Relaxed structures: CaV2O6

A uniaxial stress strained CaV2O6 along [001]. Positive strain is tensile. The atoms and the rest of the lattice relaxed, so that the only stress is the imposed one.

CaV2O6 (C2/m), relaxed in rev-vdW-DF2 (CP2K):
{"group": "C2/m", "cell": {"a": 9.898, "b": 3.652, "c": 7.156, "beta": 104.5}, "sites": [["Ca", "2a", 0, 0, 0], ["O", "4i", 0.0745, 0, 0.7159], ["O", "4i", 0.1484, 0.5, 0.1177], ["O", "4i", 0.25, 0, 0.397], ["V", "4i", 0.2287, 0, 0.6691]]}

CaV2O6 (C2/m), -1% uniaxial strain along [001], relaxed in r2SCAN (our DFT code) (doubtful: two programs disagree under PBEsol):
{"group": "C2/m", "cell": {"a": 10.162, "b": 3.644, "c": 7.062, "beta": 103.72}, "sites": [["Ca", "2a", 0, 0, 0], ["O", "4i", 0.0902, 0, 0.7275], ["O", "4i", 0.1405, 0.5, 0.1231], ["O", "4i", 0.2457, 0, 0.3952], ["V", "4i", 0.236, 0, 0.6718]]}

CaV2O6 (C2/m), -1% uniaxial strain along [001], relaxed in PBEsol (our DFT code) (doubtful: two programs disagree under PBEsol):
{"group": "C2/m", "cell": {"a": 10.814, "b": 3.62, "c": 7.093, "beta": 100.3}, "sites": [["Ca", "2a", 0, 0, 0], ["O", "4i", 0.1142, 0.5, 0.1501], ["O", "4i", 0.1322, 0, 0.7781], ["O", "4i", 0.2353, 0, 0.3959], ["V", "4i", 0.2436, 0.5, 0.321]]}

CaV2O6 (C2/m), -1% uniaxial strain along [001], relaxed in vdW-DF2 (VASP):
{"group": "C2/m", "cell": {"a": 10.33, "b": 3.713, "c": 7.229, "beta": 103.94}, "sites": [["Ca", "2a", 0, 0, 0], ["O", "4i", 0.0863, 0, 0.7276], ["O", "4i", 0.1414, 0.5, 0.1233], ["O", "4i", 0.2498, 0, 0.3971], ["V", "4i", 0.2336, 0, 0.6714]]}

CaV2O6 (C2/m), -1% uniaxial strain along [001], relaxed in rev-vdW-DF2 (CP2K):
{"group": "C2/m", "cell": {"a": 9.97, "b": 3.662, "c": 7.085, "beta": 104.71}, "sites": [["Ca", "2a", 0, 0, 0], ["O", "4i", 0.0757, 0, 0.7159], ["O", "4i", 0.148, 0.5, 0.1155], ["O", "4i", 0.2498, 0, 0.3959], ["V", "4i", 0.229, 0, 0.6697]]}

CaV2O6 (C2/m), -0.5% uniaxial strain along [001], relaxed in r2SCAN (our DFT code) (doubtful: two programs disagree under PBEsol):
{"group": "C2/m", "cell": {"a": 10.15, "b": 3.64, "c": 7.098, "beta": 103.56}, "sites": [["Ca", "2a", 0, 0, 0], ["O", "4i", 0.0907, 0, 0.7284], ["O", "4i", 0.1399, 0.5, 0.1247], ["O", "4i", 0.2455, 0, 0.3956], ["V", "4i", 0.2365, 0, 0.6717]]}

CaV2O6 (C2/m), -0.5% uniaxial strain along [001], relaxed in PBEsol (our DFT code) (doubtful: two programs disagree under PBEsol):
{"group": "C2/m", "cell": {"a": 10.5, "b": 3.62, "c": 7.13, "beta": 101.92}, "sites": [["Ca", "2a", 0, 0, 0], ["O", "4i", 0.1117, 0, 0.7526], ["O", "4i", 0.127, 0.5, 0.1361], ["O", "4i", 0.2397, 0, 0.3958], ["V", "4i", 0.2469, 0, 0.6757]]}

CaV2O6 (C2/m), -0.5% uniaxial strain along [001], relaxed in vdW-DF2 (VASP):
{"group": "C2/m", "cell": {"a": 10.305, "b": 3.709, "c": 7.266, "beta": 103.78}, "sites": [["Ca", "2a", 0, 0, 0], ["O", "4i", 0.0864, 0, 0.7281], ["O", "4i", 0.1411, 0.5, 0.1245], ["O", "4i", 0.2494, 0, 0.3973], ["V", "4i", 0.2339, 0, 0.6713]]}

CaV2O6 (C2/m), -0.5% uniaxial strain along [001], relaxed in rev-vdW-DF2 (CP2K):
{"group": "C2/m", "cell": {"a": 9.938, "b": 3.658, "c": 7.121, "beta": 104.56}, "sites": [["Ca", "2a", 0, 0, 0], ["O", "4i", 0.0753, 0, 0.7158], ["O", "4i", 0.148, 0.5, 0.1164], ["O", "4i", 0.2495, 0, 0.3961], ["V", "4i", 0.2291, 0, 0.6695]]}

CaV2O6 (C2/m), +0.5% uniaxial strain along [001], relaxed in r2SCAN (our DFT code) (doubtful: two programs disagree under PBEsol):
{"group": "C2/m", "cell": {"a": 10.095, "b": 3.632, "c": 7.168, "beta": 103.33}, "sites": [["Ca", "2a", 0, 0, 0], ["O", "4i", 0.0907, 0, 0.7292], ["O", "4i", 0.1394, 0.5, 0.1277], ["O", "4i", 0.2458, 0, 0.3969], ["V", "4i", 0.2367, 0, 0.671]]}

CaV2O6 (C2/m), +0.5% uniaxial strain along [001], relaxed in PBEsol (our DFT code) (doubtful: two programs disagree under PBEsol):
{"group": "C2/m", "cell": {"a": 10.575, "b": 3.609, "c": 7.201, "beta": 100.99}, "sites": [["Ca", "2a", 0, 0, 0], ["O", "4i", 0.1205, 0, 0.7631], ["O", "4i", 0.121, 0.5, 0.1441], ["O", "4i", 0.2371, 0, 0.397], ["V", "4i", 0.2486, 0.5, 0.3235]]}

CaV2O6 (C2/m), +0.5% uniaxial strain along [001], relaxed in vdW-DF2 (VASP):
{"group": "C2/m", "cell": {"a": 10.266, "b": 3.701, "c": 7.338, "beta": 103.59}, "sites": [["Ca", "2a", 0, 0, 0], ["O", "4i", 0.0868, 0, 0.7294], ["O", "4i", 0.1404, 0.5, 0.1273], ["O", "4i", 0.2497, 0, 0.3985], ["V", "4i", 0.2342, 0, 0.6709]]}

CaV2O6 (C2/m), +0.5% uniaxial strain along [001], relaxed in rev-vdW-DF2 (CP2K):
{"group": "C2/m", "cell": {"a": 9.871, "b": 3.648, "c": 7.191, "beta": 104.41}, "sites": [["Ca", "2a", 0, 0, 0], ["O", "4i", 0.0741, 0, 0.716], ["O", "4i", 0.1486, 0.5, 0.1188], ["O", "4i", 0.2497, 0.5, 0.6024], ["V", "4i", 0.2286, 0, 0.6688]]}

CaV2O6 (C2/m), +1% uniaxial strain along [001], relaxed in r2SCAN (our DFT code) (doubtful: two programs disagree under PBEsol):
{"group": "C2/m", "cell": {"a": 10.076, "b": 3.628, "c": 7.203, "beta": 103.2}, "sites": [["Ca", "2a", 0, 0, 0], ["O", "4i", 0.0909, 0, 0.7298], ["O", "4i", 0.1389, 0.5, 0.1291], ["O", "4i", 0.2457, 0, 0.3974], ["V", "4i", 0.2369, 0, 0.6708]]}

CaV2O6 (C2/m), +1% uniaxial strain along [001], relaxed in PBEsol (our DFT code) (doubtful: two programs disagree under PBEsol):
{"group": "C2/m", "cell": {"a": 10.53, "b": 3.605, "c": 7.237, "beta": 100.98}, "sites": [["Ca", "2a", 0, 0, 0], ["O", "4i", 0.1196, 0, 0.762], ["O", "4i", 0.1212, 0.5, 0.1446], ["O", "4i", 0.2371, 0, 0.3974], ["V", "4i", 0.2488, 0.5, 0.3239]]}

CaV2O6 (C2/m), +1% uniaxial strain along [001], relaxed in vdW-DF2 (VASP):
{"group": "C2/m", "cell": {"a": 10.248, "b": 3.696, "c": 7.374, "beta": 103.46}, "sites": [["Ca", "2a", 0, 0, 0], ["O", "4i", 0.0872, 0, 0.7301], ["O", "4i", 0.14, 0.5, 0.1286], ["O", "4i", 0.2494, 0, 0.3989], ["V", "4i", 0.2346, 0, 0.6708]]}

CaV2O6 (C2/m), +1% uniaxial strain along [001], relaxed in rev-vdW-DF2 (CP2K):
{"group": "C2/m", "cell": {"a": 9.841, "b": 3.645, "c": 7.226, "beta": 104.29}, "sites": [["Ca", "2a", 0, 0, 0], ["O", "4i", 0.0737, 0, 0.7161], ["O", "4i", 0.1485, 0.5, 0.1203], ["O", "4i", 0.2495, 0.5, 0.6018], ["V", "4i", 0.2285, 0, 0.6684]]}

CaV2O6 (C2/m), +1% uniaxial strain along [001], other dimensions held, relaxed in r2SCAN (our DFT code) (doubtful: two programs disagree under PBEsol):
{"group": "C2/m", "cell": {"a": 10.119, "b": 3.636, "c": 7.204, "beta": 103.57}, "sites": [["Ca", "2a", 0, 0, 0], ["O", "4i", 0.0921, 0, 0.7308], ["O", "4i", 0.1381, 0.5, 0.1298], ["O", "4i", 0.2467, 0, 0.3977], ["V", "4i", 0.2368, 0, 0.6706]]}

CaV2O6 (C2/m), +1% uniaxial strain along [001], other dimensions held, relaxed in PBEsol (our DFT code) (doubtful: two programs disagree under PBEsol):
{"group": "C2/m", "cell": {"a": 10.464, "b": 3.616, "c": 7.237, "beta": 101.95}, "sites": [["Ca", "2a", 0, 0, 0], ["O", "4i", 0.1137, 0, 0.7552], ["O", "4i", 0.1247, 0.5, 0.1413], ["O", "4i", 0.2407, 0, 0.3976], ["V", "4i", 0.2475, 0, 0.6747]]}

CaV2O6 (C2/m), +1% uniaxial strain along [001], other dimensions held, relaxed in vdW-DF2 (VASP):
{"group": "C2/m", "cell": {"a": 10.287, "b": 3.704, "c": 7.375, "beta": 103.81}, "sites": [["Ca", "2a", 0, 0, 0], ["O", "4i", 0.0881, 0, 0.7309], ["O", "4i", 0.1393, 0.5, 0.1293], ["O", "4i", 0.2495, 0.5, 0.6008], ["V", "4i", 0.2344, 0, 0.6705]]}

CaV2O6 (C2/m), +1% uniaxial strain along [001], other dimensions held, relaxed in rev-vdW-DF2 (CP2K):
{"group": "C2/m", "cell": {"a": 9.901, "b": 3.652, "c": 7.228, "beta": 104.6}, "sites": [["Ca", "2a", 0, 0, 0], ["O", "4i", 0.0758, 0, 0.7174], ["O", "4i", 0.1466, 0.5, 0.1218], ["O", "4i", 0.2492, 0.5, 0.6016], ["V", "4i", 0.229, 0, 0.6681]]}
